Relaxed structures from a DFT study of interstitial Ru in InN (P63mc)

They can include metastable forms and reference structures, such as a clean host or a free molecule. Learned potentials proposed many of the starting structures, and made any amorphous part.

A periodic cell (In70N70Ru, charge +4, atomic moments summing to 1.7 μB), relaxed in r2SCAN:
141
Lattice="10.6423 6.1444 -5.7219 3.5474 12.2887 5.7219 12.4161 -3.0722 5.7219" pbc="T T T"
Ru 10.639 6.408 -4.72
N 9.055 5.25 -3.714
N 12.231 5.247 -3.712
N 10.644 7.984 -3.659
In 7.083 4.097 -2.893
In 10.643 4.012 -2.812
In 8.688 7.193 -2.744
In 12.597 7.188 -2.734
N 14.172 4.135 -0.753
N 10.654 10.211 -0.752
N 7.117 4.117 -0.747
N 10.644 4.113 -0.687
N 17.749 4.1 -0.696
N 15.969 7.183 -0.698
N 14.199 10.243 -0.693
N 12.417 13.314 -0.698
N 1.678 0.961 -0.568
N 21.376 4.035 -0.553
N 8.869 7.173 -0.649
N 12.434 7.174 -0.636
In 14.191 2.081 -0.052
In 3.54 2.041 0.011
In 7.086 2.062 -0.025
In 10.603 2.054 -0.027
In 5.323 5.113 -0.017
In 8.87 5.114 0.026
In 12.416 5.115 0.035
In 15.963 5.143 -0.019
In 19.509 5.122 0.019
In 7.061 8.186 0.018
In 10.65 8.199 0.029
In 14.228 8.219 0.05
In 17.74 8.2 0.011
In 8.876 11.238 -0.026
In 12.428 11.253 -0.012
In 15.967 11.265 0.016
In 14.189 14.32 0.012
N 5.302 -0.999 2.15
N 7.1 2.068 2.14
N 10.587 2.097 2.127
N 14.25 2.106 2.111
N 17.759 2.06 2.148
N 1.779 5.091 2.146
N 5.325 5.123 2.147
N 15.959 5.152 2.144
N 21.276 8.155 2.149
N 8.914 11.277 2.139
N 10.666 14.363 2.143
N 3.587 2.073 2.162
N 8.854 5.127 2.169
N 12.416 5.127 2.184
N 19.459 5.146 2.173
N 7.097 8.166 2.168
N 10.649 8.192 2.18
N 14.199 8.207 2.205
N 17.733 8.211 2.18
N 12.432 11.254 2.153
N 15.967 11.265 2.185
N 19.499 11.261 2.18
N 14.189 14.309 2.175
N 17.702 14.36 2.164
In 12.42 1.2 2.698
In 15.969 1.029 2.845
In 23.06 7.212 2.825
In 7.167 10.209 2.788
In 21.27 10.23 2.848
In 8.884 13.315 2.845
In 19.496 13.312 2.848
In 17.75 16.394 2.821
In 5.363 1.044 2.864
In 8.858 1.041 2.855
In 3.572 4.118 2.871
In 7.09 4.105 2.869
In 10.625 4.128 2.862
In 14.206 4.136 2.86
In 17.685 4.104 2.859
In 5.323 7.159 2.866
In 8.877 7.163 2.863
In 12.427 7.177 2.878
In 15.97 7.183 2.884
In 19.482 7.191 2.88
In 10.669 10.239 2.861
In 17.727 10.247 2.894
In 14.2 10.251 2.898
In 12.407 13.286 2.851
In 15.961 13.29 2.888
N 12.421 1.278 4.901
N 8.875 1.007 5.024
N 15.955 0.999 5.012
N 7.092 4.097 5.033
N 10.631 4.127 5.021
N 14.216 4.135 5.021
N 17.726 4.085 5.021
N 8.892 7.148 5.025
N 5.317 7.175 5.034
N 12.429 7.173 5.048
N 19.504 7.155 5.047
N 7.252 10.154 4.963
N 10.687 10.241 5.026
N 21.254 10.205 5.014
N 22.907 13.222 4.95
N 8.847 13.318 5.012
N 12.392 13.309 5.015
N 19.482 13.303 5.014
In 12.415 -0.747 5.081
N 15.975 7.181 5.059
N 17.723 10.246 5.082
N 3.546 10.292 5.075
N 14.213 10.253 5.085
N 15.951 13.318 5.07
In 5.51 11.091 5.535
In 24.641 14.16 5.536
In 10.593 2.107 5.707
In 14.247 2.113 5.706
In 8.86 5.118 5.73
In 12.419 5.116 5.697
In 15.977 5.139 5.735
In 7.124 8.125 5.715
In 10.645 8.195 5.702
In 14.196 8.192 5.73
In 17.743 8.195 5.739
In 23.024 11.193 5.698
In 8.944 11.279 5.705
In 12.432 11.274 5.734
In 19.509 11.264 5.716
In 21.22 14.347 5.704
In 15.97 11.28 5.782
N 12.408 5.077 7.866
N 15.961 5.113 7.91
N 10.607 8.207 7.87
N 14.17 8.171 7.936
N 17.756 8.166 7.94
N 12.407 11.269 7.922
N 19.512 11.262 7.906
N 15.959 11.312 8.06
In 12.349 7.125 8.493
In 17.769 10.209 8.548
In 14.185 4.09 8.577
In 15.96 7.151 8.576
In 10.624 10.239 8.579
In 14.149 10.209 8.553

A periodic cell (In70N70Ru, charge +3, atomic moments summing to 0.9 μB), relaxed in r2SCAN:
141
Lattice="10.6423 6.1444 -5.7219 3.5474 12.2887 5.7219 12.4161 -3.0722 5.7219" pbc="T T T"
N 12.417 5.135 -3.572
N 8.857 5.161 -3.584
N 10.666 8.176 -3.42
In 7.087 4.116 -2.865
In 10.642 4.118 -2.894
In 12.479 7.135 -2.783
In 8.865 7.155 -2.782
N 1.827 0.989 -0.717
N 17.668 4.05 -0.726
N 7.083 4.12 -0.701
N 10.628 4.139 -0.734
N 14.168 4.102 -0.718
N 15.992 7.156 -0.713
N 14.19 10.24 -0.696
N 12.412 13.32 -0.692
N 8.867 7.177 -0.647
N 12.438 7.169 -0.645
N 10.652 10.246 -0.646
In 7.086 2.065 -0.052
In 10.646 2.083 -0.112
In 14.194 2.058 -0.051
In 3.589 2.04 0
In 5.308 5.11 0.019
In 8.86 5.123 0.013
In 12.403 5.115 0.003
In 15.912 5.116 -0.006
In 7.083 8.19 0.027
In 10.652 8.193 0.024
In 14.211 8.201 0.007
In 17.698 8.215 -0.006
In 8.872 11.277 0.015
In 12.43 11.277 0.019
In 15.962 11.271 -0.018
In 14.187 14.344 -0.013
In 19.296 4.91 0.234
N 7.082 2.061 2.135
N 10.644 2.097 2.061
N 14.203 2.061 2.137
N 17.763 8.171 2.135
N 15.977 11.26 2.149
N 17.735 14.343 2.148
N 5.317 -1.024 2.151
N 3.548 2.046 2.166
N 17.723 2.051 2.161
N 1.75 5.111 2.155
N 5.308 5.112 2.18
N 8.863 5.124 2.176
N 12.409 5.124 2.17
N 15.957 5.112 2.161
N 7.084 8.189 2.182
N 10.644 8.191 2.176
N 14.21 8.186 2.165
N 8.865 11.272 2.171
N 12.42 11.272 2.179
N 19.519 11.264 2.156
N 10.645 14.363 2.18
N 14.187 14.357 2.156
N 19.476 5.097 2.3
N 21.288 8.241 2.361
In 8.868 1.018 2.597
In 12.417 1.023 2.619
In 5.329 1.015 2.835
In 15.954 1.014 2.849
In 7.093 4.102 2.845
In 10.637 4.103 2.827
In 14.171 4.102 2.846
In 12.421 7.178 2.841
In 7.098 10.24 2.847
In 10.636 10.241 2.836
In 14.198 10.238 2.83
In 17.748 10.236 2.832
In 8.87 13.317 2.84
In 12.415 13.324 2.843
In 15.965 13.316 2.823
In 19.5 13.321 2.833
In 17.736 16.383 2.834
In 3.544 4.088 2.866
In 17.664 4.059 2.943
In 5.312 7.168 2.855
In 8.866 7.177 2.852
In 15.97 7.158 2.853
In 19.49 7.168 2.927
In 23.083 7.17 2.941
In 21.28 10.343 2.975
Ru 10.623 0.138 4.755
N 10.64 -1.877 4.935
N 8.937 0.944 4.911
N 12.33 0.962 4.928
N 15.933 1.013 5.023
N 7.115 4.082 5.017
N 14.16 4.081 5.022
N 10.645 4.182 5.006
N 15.971 7.15 5.017
N 5.315 7.173 5.023
N 8.867 7.19 5.016
N 12.42 7.197 5.009
N 7.111 10.235 5.012
N 10.628 10.235 4.997
N 14.198 10.233 4.997
N 17.755 10.21 4.992
N 3.539 10.277 5.019
N 8.876 13.31 5.009
N 12.411 13.322 5.015
N 15.971 13.316 4.999
N 19.492 13.289 5.003
N 23.063 13.354 5.014
N 17.714 4.087 5.082
N 19.515 7.166 5.066
N 21.295 10.276 5.105
In 12.407 11.25 5.621
In 15.981 11.251 5.624
In 14.228 2.073 5.733
In 15.944 5.121 5.74
In 8.841 5.179 5.716
In 12.44 5.191 5.723
In 7.091 8.197 5.702
In 10.639 8.206 5.702
In 14.203 8.193 5.681
In 17.731 8.185 5.729
In 5.356 11.221 5.711
In 8.876 11.264 5.699
In 19.484 11.261 5.735
In 23.081 11.291 5.745
In 21.241 14.284 5.715
In 24.831 14.316 5.717
In 12.618 -1.212 5.956
In 10.681 2.4 6.044
N 12.389 11.234 7.793
N 15.988 11.242 7.797
N 12.409 5.126 7.89
N 15.945 5.116 7.901
N 10.637 8.189 7.875
N 14.192 8.178 7.862
N 17.733 8.188 7.893
N 19.502 11.265 7.897
In 14.19 10.238 8.404
In 10.635 10.237 8.534
In 17.733 10.234 8.549
In 14.176 4.1 8.591
In 12.412 7.186 8.56
In 15.964 7.167 8.566

A periodic cell (In36N36Ru, charge +2), relaxed in r2SCAN:
73
Lattice="10.6423 0 0 5.3212 9.2165 0 0 0 11.4437" pbc="T T T"
In 8.832 5.146 0.028
In 12.397 5.148 0.027
In 10.616 8.234 0.025
N 3.537 2.085 2.14
N 7.039 2.084 2.142
N 10.609 2.105 2.067
N 5.289 5.116 2.14
N 7.091 8.198 2.07
N 14.122 8.195 2.066
N 8.835 5.141 2.19
N 12.382 5.141 2.19
N 10.608 8.215 2.188
In 1.742 1.048 2.647
In 8.835 1.044 2.641
In 5.285 7.192 2.644
In 5.287 1.044 2.832
In 3.512 4.121 2.832
In 7.062 4.12 2.836
In 10.607 4.103 2.825
In 8.822 7.197 2.824
In 12.392 7.197 2.825
Ru 10.613 0.028 4.73
N 1.688 1.025 4.891
N 8.9 1.016 4.876
N 5.288 7.266 4.87
N 5.295 1.045 5.009
N 3.516 4.128 5.01
N 7.07 4.126 5.011
N 10.611 4.153 5.005
N 8.866 7.177 5.003
N 12.357 7.178 5.004
In 3.537 2.087 5.697
In 7.053 2.087 5.701
In 5.294 5.133 5.7
In 8.839 5.147 5.711
In 12.386 5.148 5.708
In 10.612 8.218 5.708
In 10.618 2.308 5.976
In 7.269 8.102 5.972
In 13.956 8.103 5.97
N 3.505 2.069 7.848
N 7.068 2.07 7.852
N 8.835 5.147 7.87
N 12.38 5.146 7.865
N 5.286 5.157 7.853
N 10.606 8.216 7.865
N 7.093 8.199 8.046
N 14.121 8.202 8.044
N 10.607 2.115 8.051
In 5.285 1.043 8.559
In 1.766 1.065 8.63
In 8.805 1.067 8.635
In 3.506 4.124 8.559
In 7.063 4.125 8.559
In 5.285 7.164 8.631
In 8.896 7.157 8.649
In 12.316 7.157 8.645
In 10.607 4.197 8.652
N 5.295 1.046 10.719
N 3.512 4.131 10.719
N 7.074 4.13 10.719
N 1.765 1.064 10.768
N 8.825 1.065 10.772
N 10.615 4.167 10.78
N 5.295 7.18 10.769
N 8.874 7.179 10.776
N 12.356 7.18 10.773
In 3.544 2.093 11.416
In 7.044 2.094 11.417
In 10.618 2.104 11.361
In 5.294 5.122 11.416
In 7.09 8.212 11.364
In 14.14 8.21 11.36

A periodic cell (In36N36Ru, charge +2), relaxed in r2SCAN:
73
Lattice="10.6423 0 0 5.3212 9.2165 0 0 0 11.4437" pbc="T T T"
In 5.323 5.16 0.014
In 12.384 5.165 0.031
In 7.087 8.192 0.008
In 10.632 8.189 0.01
In 14.175 8.274 0.008
In 3.54 1.835 0.161
N 8.853 5.136 2.137
N 14.169 8.248 2.15
N 7.061 2.064 2.151
N 10.644 2.066 2.153
N 5.315 5.147 2.172
N 12.387 5.149 2.184
N 7.081 8.203 2.157
N 10.622 8.201 2.162
N 3.532 1.95 2.254
In 3.531 4.046 2.683
In 8.852 1.073 2.838
In 7.096 4.106 2.816
In 10.61 4.107 2.826
In 5.289 7.214 2.802
In 8.85 7.181 2.842
In 12.411 7.213 2.817
In 1.722 1.004 2.912
In 5.34 1.005 2.913
N 3.542 4.016 4.841
N 8.861 1.084 4.999
N 7.104 4.117 4.999
N 10.626 4.117 5.01
N 5.294 7.221 4.967
N 8.86 7.186 5.008
N 12.424 7.216 4.982
N 1.75 1.018 5.068
N 5.33 1.019 5.069
In 5.289 5.133 5.388
In 12.44 5.129 5.41
In 3.539 2.044 5.686
In 7.088 2.075 5.703
In 10.635 2.072 5.703
In 8.863 5.154 5.69
In 7.079 8.177 5.695
In 10.639 8.18 5.699
In 14.182 8.26 5.684
Ru 3.566 5.449 7.621
N 12.419 5.147 7.833
N 5.336 5.169 7.801
N 3.531 1.79 7.854
N 7.035 2.114 7.87
N 10.673 2.108 7.871
N 8.862 5.135 7.859
N 7.065 8.118 7.865
N 10.645 8.125 7.867
N 14.169 8.44 7.855
In 1.693 0.921 8.555
In 5.371 0.932 8.56
In 8.85 1.207 8.589
In 7.122 4.118 8.572
In 10.596 4.115 8.573
In 8.856 7.169 8.586
In 12.46 7.374 8.646
In 5.241 7.395 8.655
In 3.484 3.433 9.088
N 1.752 1.018 10.72
N 5.325 1.014 10.725
N 8.859 1.097 10.746
N 7.066 4.132 10.716
N 10.65 4.133 10.717
N 8.858 7.185 10.74
N 5.29 7.2 10.774
N 12.423 7.195 10.77
N 3.53 3.975 11.077
In 7.065 2.079 11.437
In 10.652 2.081 11.438
In 8.859 5.142 11.424

A periodic cell (In36N36Ru, charge +2), relaxed in r2SCAN:
73
Lattice="10.6423 0 0 5.3212 9.2165 0 0 0 11.4437" pbc="T T T"
In 3.56 2.028 0.005
In 7.117 1.998 0.004
In 10.641 1.995 0.004
In 5.305 5.108 0.016
In 8.877 5.145 0.036
In 12.452 5.107 0.011
N 6.959 8.289 2.034
N 10.773 8.281 2.036
N 3.553 2.028 2.177
N 7.136 2.04 2.166
N 10.609 2.038 2.166
N 5.322 5.097 2.191
N 12.425 5.096 2.185
N 14.189 8.141 2.162
N 8.87 5.268 2.324
In 8.864 7.548 2.45
In 7.074 4.053 2.789
In 10.672 4.051 2.78
In 12.411 7.148 2.849
In 8.871 0.964 2.855
In 1.75 1.059 2.864
In 5.353 1.056 2.863
In 3.551 4.075 2.874
In 5.325 7.15 2.85
In 8.894 5.753 4.589
N 8.87 7.79 4.666
N 8.882 0.912 5.009
N 1.744 1.112 5.022
N 5.372 1.117 5.022
N 3.557 4.112 5.042
N 5.375 7.117 5.021
N 12.374 7.118 5.02
N 7.275 4.122 5.066
N 10.495 4.114 5.061
In 3.559 2.054 5.709
In 5.369 5.086 5.74
In 12.393 5.088 5.743
In 14.196 8.096 5.694
In 7.054 8.286 5.709
In 10.695 8.291 5.705
In 7.158 1.964 5.766
In 10.605 1.963 5.769
Ru 8.889 4.105 6.393
N 3.551 2.011 7.866
N 7.092 1.968 7.941
N 10.654 1.969 7.942
N 5.341 5.052 7.894
N 12.405 5.052 7.897
N 7.104 8.138 7.869
N 10.635 8.135 7.864
N 14.192 8.127 7.856
N 8.873 4.995 8.013
In 5.314 7.112 8.548
In 12.424 7.113 8.547
In 8.873 0.937 8.602
In 1.808 0.977 8.57
In 5.295 0.975 8.566
In 3.553 4.046 8.581
In 8.869 7.139 8.567
In 6.992 3.97 8.722
In 10.752 3.972 8.725
N 1.785 1.046 10.722
N 5.331 1.045 10.719
N 3.558 4.069 10.748
N 5.307 7.12 10.706
N 12.445 7.121 10.704
N 8.879 0.973 10.763
N 8.875 7.178 10.765
N 7.114 4.085 10.856
N 10.639 4.083 10.858
In 7.031 8.213 11.322
In 10.72 8.212 11.325
In 14.197 8.143 11.442

A periodic cell (In36N36Ru, charge +4, atomic moments summing to 1.7 μB), relaxed in r2SCAN:
73
Lattice="10.6423 0 0 5.3212 9.2165 0 0 0 11.4437" pbc="T T T"
In 3.545 1.972 0.014
In 7.095 2.054 0.018
In 10.633 2.058 0.013
In 8.868 5.112 0.012
In 7.153 8.231 0.012
In 10.582 8.229 0.009
In 5.592 4.975 0.298
In 12.156 4.983 0.291
In 14.184 8.501 0.299
N 3.539 2.071 2.141
N 7.074 8.191 2.141
N 10.649 8.191 2.14
N 7.091 2.057 2.169
N 10.63 2.058 2.163
N 8.86 5.119 2.162
N 5.337 5.115 2.338
N 12.389 5.117 2.335
N 14.184 8.225 2.343
In 1.753 1.037 2.857
In 5.321 1.035 2.858
In 3.541 4.068 2.945
In 8.861 7.161 2.854
In 8.861 1.107 2.959
In 7.152 4.065 2.96
In 10.57 4.066 2.956
In 5.345 7.191 2.951
In 12.377 7.192 2.952
N 1.768 1.036 5.012
N 5.322 1.033 5.013
N 8.869 7.17 5.009
N 8.868 1.063 5.083
N 3.548 4.087 5.085
N 7.121 4.086 5.083
N 10.615 4.088 5.08
N 5.335 7.182 5.095
N 12.401 7.183 5.094
In 3.547 2.022 5.704
In 5.346 5.11 5.676
In 12.392 5.11 5.671
In 7.128 8.219 5.699
In 10.61 8.218 5.706
In 14.189 8.23 5.676
In 7.082 2.047 5.754
In 10.652 2.05 5.755
In 8.868 5.142 5.751
N 12.382 5.097 7.849
N 3.541 2.009 7.894
N 7.084 2.039 7.914
N 10.634 2.041 7.917
N 5.338 5.101 7.855
N 8.859 5.118 7.912
N 7.123 8.209 7.887
N 10.604 8.207 7.894
N 14.182 8.216 7.854
In 3.539 4.065 8.324
In 5.344 7.181 8.311
In 12.384 7.175 8.316
In 8.858 1.024 8.55
In 7.093 4.085 8.545
In 10.627 4.089 8.546
In 1.752 1.028 8.565
In 5.326 1.027 8.57
In 8.861 7.148 8.566
Ru 3.555 6.152 10.376
N 1.757 1.035 10.74
N 5.33 1.032 10.743
N 8.864 1.075 10.725
N 7.134 4.071 10.719
N 10.606 4.078 10.721
N 3.546 4.286 10.707
N 5.181 7.089 10.691
N 12.569 7.087 10.689
N 8.867 7.151 10.742

A periodic cell (In70N70Ru, charge +4, atomic moments summing to 1.7 μB), relaxed in r2SCAN:
141
Lattice="10.6423 6.1444 -5.7219 3.5474 12.2887 5.7219 12.4161 -3.0722 5.7219" pbc="T T T"
N 8.86 5.124 -3.545
N 12.413 5.122 -3.548
N 10.644 8.19 -3.541
In 7.09 4.111 -2.871
In 10.636 4.113 -2.896
In 8.867 7.177 -2.867
In 12.42 7.176 -2.879
N 7.118 4.086 -0.699
N 14.162 4.083 -0.698
N 10.643 4.184 -0.724
N 15.977 7.148 -0.7
N 8.869 7.189 -0.703
N 12.419 7.187 -0.709
N 10.627 10.231 -0.716
N 14.198 10.232 -0.693
N 12.412 13.324 -0.693
N 1.797 1.023 -0.626
N 17.716 4.085 -0.63
In 12.396 11.253 -0.099
In 15.995 11.251 -0.102
In 14.193 14.37 -0.101
In 3.564 2.059 0.023
In 7.022 2.09 0.01
In 14.261 2.09 0.026
In 5.318 5.129 -0.003
In 15.95 5.122 0.027
In 19.502 5.116 0.033
In 8.844 5.182 -0.001
In 12.438 5.181 0.007
In 7.098 8.195 -0.01
In 10.643 8.2 -0.018
In 14.203 8.176 -0.049
In 17.735 8.182 0.014
In 8.876 11.262 -0.018
In 10.639 2.387 0.277
N 7.124 2.024 2.141
N 14.194 8.164 2.146
N 12.382 11.246 2.092
N 16 11.247 2.088
N 10.619 14.356 2.147
N 14.192 14.378 2.089
N 17.764 14.353 2.145
N 5.321 -1.032 2.163
N 3.57 2.044 2.18
N 14.165 2.035 2.159
N 17.72 2.041 2.186
N 1.781 5.126 2.192
N 5.334 5.114 2.166
N 8.88 5.113 2.159
N 12.411 5.117 2.171
N 15.947 5.111 2.185
N 19.501 5.116 2.187
N 7.094 8.193 2.158
N 10.639 8.184 2.156
N 17.735 8.185 2.176
N 21.283 8.197 2.18
N 8.86 11.266 2.156
N 19.511 11.264 2.174
N 10.643 2.077 2.317
In 14.191 10.224 2.589
In 12.401 13.323 2.591
In 15.981 13.323 2.593
In 7.11 4.092 2.839
In 5.324 7.172 2.833
In 8.861 7.17 2.838
In 12.407 7.174 2.84
In 23.053 7.166 2.844
In 7.091 10.235 2.838
In 10.623 10.229 2.808
In 17.748 10.228 2.827
In 21.293 10.241 2.843
In 8.867 13.302 2.84
In 5.329 1.011 2.86
In 8.852 1.03 2.941
In 15.959 1.015 2.877
In 3.556 4.094 2.85
In 14.179 4.098 2.877
In 17.731 4.094 2.864
In 15.973 7.158 2.851
In 19.517 7.164 2.854
In 19.513 13.298 2.851
In 17.724 16.396 2.851
In 12.435 1.037 2.95
In 10.642 4.177 2.964
Ru 14.194 12.291 4.694
N 15.967 1.023 5.037
N 7.12 4.063 4.998
N 14.191 4.1 5.037
N 17.74 4.098 5.032
N 8.855 7.141 5.007
N 5.33 7.174 5.016
N 12.414 7.198 5.014
N 15.967 7.195 5.024
N 19.529 7.159 5.019
N 7.064 10.242 5.007
N 10.555 10.19 4.988
N 17.814 10.198 4.999
N 21.303 10.234 5.013
N 3.529 10.278 4.998
N 14.191 10.424 4.969
N 12.573 13.223 4.966
N 15.812 13.224 4.97
N 8.892 13.296 5.014
N 19.486 13.296 5.024
N 23.046 13.335 5.024
N 10.64 -2.04 5.074
N 8.874 1.019 5.074
N 12.427 1.031 5.083
N 10.654 4.116 5.095
In 12.423 -1.023 5.749
In 10.647 2.054 5.749
In 8.853 5.11 5.733
In 12.434 5.13 5.745
In 15.97 5.115 5.719
In 10.602 8.135 5.721
In 14.189 8.109 5.733
In 17.78 8.142 5.721
In 7.109 8.201 5.672
In 5.303 11.255 5.734
In 8.798 11.257 5.72
In 19.575 11.255 5.729
In 23.051 11.285 5.674
In 21.279 14.326 5.75
In 24.821 14.342 5.736
In 14.205 2.057 5.753
In 12.116 11.094 5.983
In 16.259 11.095 6.001
N 12.423 5.143 7.902
N 15.963 5.138 7.887
N 10.635 8.198 7.886
N 14.182 8.232 7.863
N 17.736 8.209 7.881
N 19.505 11.263 7.894
N 12.382 11.247 8.027
N 15.988 11.253 8.041
In 14.191 4.106 8.572
In 12.408 7.183 8.584
In 15.966 7.186 8.561
In 10.568 10.198 8.68
In 14.184 10.226 8.663
In 17.806 10.201 8.688

A periodic cell (In36N36Ru, charge +4, atomic moments summing to 1.7 μB), relaxed in r2SCAN:
73
Lattice="10.6423 0 0 5.3212 9.2165 0 0 0 11.4437" pbc="T T T"
In 8.909 5.233 0.022
In 5.242 5.266 0.015
In 10.652 8.117 0.034
In 14.17 8.111 0.034
In 6.962 2.671 0.532
N 3.569 2.038 2.137
N 10.596 2.036 2.135
N 12.404 5.089 2.122
N 7.085 8.183 2.128
N 5.322 5.11 2.171
N 8.848 5.12 2.174
N 10.636 8.202 2.17
N 14.178 8.2 2.171
N 7.069 2.107 2.484
In 1.761 1.008 2.78
In 3.534 4.104 2.838
In 10.627 4.104 2.834
In 12.404 7.123 2.804
In 5.331 7.17 2.844
In 8.843 7.174 2.846
In 5.26 0.984 2.949
In 8.889 0.995 2.923
In 7.091 4.251 3.063
N 1.774 0.989 4.935
N 12.412 7.112 4.948
N 3.543 4.109 4.995
N 10.631 4.108 4.989
N 5.357 7.122 4.994
N 8.836 7.127 4.998
N 8.89 0.98 5.141
N 5.292 0.983 5.155
N 7.089 4.085 5.191
In 7.092 2.02 5.612
In 3.471 2.083 5.622
In 10.714 2.081 5.607
In 10.64 8.069 5.617
In 14.19 8.063 5.601
In 12.407 5.098 5.703
In 7.095 8.184 5.686
In 5.285 5.114 5.751
In 8.893 5.115 5.75
N 3.45 2.094 7.809
N 10.724 2.089 7.794
N 10.619 8.024 7.789
N 14.203 8.009 7.77
N 5.312 5.066 7.906
N 8.848 5.063 7.906
N 12.399 5.094 7.872
N 7.089 8.183 7.863
In 5.017 0.823 8.124
In 9.164 0.807 8.082
N 7.094 1.937 8.096
In 1.764 0.998 8.566
In 3.522 4.105 8.577
In 10.635 4.098 8.574
In 7.077 4.155 8.625
In 5.351 7.11 8.555
In 8.825 7.107 8.561
In 12.411 7.127 8.566
Ru 7.12 1.2 9.848
N 8.783 0.989 10.622
N 5.452 1.023 10.684
N 1.77 1.056 10.726
N 3.565 4.112 10.737
N 10.599 4.103 10.734
N 12.413 7.145 10.735
N 8.877 7.247 10.717
N 5.305 7.265 10.709
N 7.068 4.351 10.779
In 3.515 2.103 11.436
In 10.656 2.098 11.436
In 12.401 5.087 11.421
In 7.095 8.221 11.429

A periodic cell (In70N70Ru, charge +4, atomic moments summing to 1.7 μB), relaxed in r2SCAN:
141
Lattice="10.6423 6.1444 -5.7219 3.5474 12.2887 5.7219 12.4161 -3.0722 5.7219" pbc="T T T"
N 12.398 5.109 -3.554
N 8.865 5.066 -3.548
N 10.612 8.206 -3.527
In 10.646 4.066 -2.861
In 8.904 7.083 -2.859
In 12.398 7.153 -2.892
In 7.091 4.065 -2.845
N 17.748 4.061 -0.757
N 7.099 4.067 -0.674
N 10.628 4.119 -0.692
N 14.154 4.09 -0.732
N 8.855 7.161 -0.7
N 12.368 7.173 -0.721
N 10.602 10.252 -0.694
N 14.169 10.286 -0.695
N 12.405 13.313 -0.699
N 15.938 7.154 -0.567
N 19.551 7.151 -0.585
N 1.782 1.057 -0.541
In 15.96 5.017 -0.114
In 19.532 5.012 -0.121
In 14.099 8.244 -0.102
In 17.744 8.183 -0.118
In 7.096 2.03 0.045
In 10.603 2.093 0.012
In 14.186 2.063 -0.019
In 5.334 5.079 0.007
In 8.86 5.106 0.003
In 12.406 5.129 -0.028
In 7.088 8.062 0.039
In 10.614 8.198 -0.009
In 8.887 11.313 0.006
In 12.391 11.285 0.014
In 15.952 11.27 0.006
In 14.182 14.311 0.02
In 3.585 2.061 0.077
N 15.939 4.977 2.072
N 19.541 4.969 2.061
N 12.419 5.13 2.145
N 14.066 8.255 2.101
N 21.417 8.261 2.093
N 8.831 11.267 2.148
N 5.317 -1.025 2.201
N 7.095 2.029 2.24
N 14.191 2.009 2.15
N 17.751 2.033 2.164
N 3.56 2.052 2.245
N 10.631 2.054 2.195
N 1.808 5.135 2.156
N 5.341 5.13 2.176
N 8.85 5.13 2.171
N 7.07 8.214 2.167
N 10.591 8.21 2.157
N 12.391 11.269 2.178
N 15.958 11.252 2.177
N 19.51 11.256 2.168
N 10.623 14.316 2.169
N 14.172 14.309 2.177
N 17.735 14.315 2.167
In 15.655 6.996 2.406
In 19.843 6.985 2.386
N 17.751 8.116 2.399
In 12.411 1.024 2.842
In 14.136 4.032 2.837
In 10.633 4.12 2.83
In 17.741 4.069 2.84
In 12.329 7.165 2.835
In 19.522 13.333 2.845
In 17.714 16.37 2.826
In 5.317 1.006 2.908
In 8.882 1.006 2.883
In 15.98 1.039 2.876
In 3.569 4.12 2.862
In 7.098 4.096 2.87
In 5.313 7.165 2.882
In 8.844 7.167 2.865
In 23.139 7.17 2.869
In 7.116 10.228 2.918
In 10.623 10.249 2.863
In 14.167 10.278 2.861
In 21.293 10.278 2.862
In 17.736 10.359 2.91
In 8.863 13.314 2.894
In 12.396 13.315 2.881
In 15.951 13.328 2.857
Ru 17.766 7.326 4.131
N 19.426 7.096 4.904
N 10.691 -2.099 4.997
N 12.446 1.011 5.005
N 15.973 1.011 5.043
N 10.65 4.148 4.998
N 14.184 4.09 5.004
N 17.735 4.06 5.006
N 16.1 7.124 4.952
N 5.322 7.162 5.037
N 8.867 7.164 5.025
N 12.45 7.171 4.995
N 10.636 10.241 5.032
N 14.208 10.253 5.027
N 21.253 10.252 5.025
N 23.069 13.298 5.007
N 15.927 13.404 5.019
N 19.529 13.377 5.008
N 7.093 4.084 5.073
N 3.547 10.209 5.06
N 7.102 10.234 5.065
N 17.722 10.512 5.059
N 8.87 13.307 5.059
N 12.41 13.307 5.052
In 10.732 2.116 5.617
In 14.205 2.032 5.716
In 15.958 4.993 5.748
In 8.874 5.13 5.72
In 12.428 5.134 5.714
In 7.094 8.183 5.73
In 10.643 8.188 5.693
In 14.153 8.23 5.699
In 5.314 11.254 5.723
In 8.868 11.267 5.75
In 12.4 11.268 5.73
In 23.063 11.265 5.729
In 15.877 11.423 5.742
In 21.317 14.333 5.718
In 24.837 14.302 5.737
In 12.387 -1.009 5.761
In 19.573 11.393 5.765
In 17.623 8.817 6.222
N 14.221 8.166 7.84
N 12.422 5.122 7.876
N 15.964 5.122 7.879
N 10.658 8.17 7.851
N 15.981 11.25 7.897
N 12.439 11.254 7.907
N 19.511 11.266 7.922
N 17.72 8.266 8.168
In 10.648 10.213 8.526
In 14.18 4.097 8.588
In 15.925 7.129 8.645
In 12.422 7.165 8.566
In 14.216 10.212 8.561
In 17.75 10.398 8.796
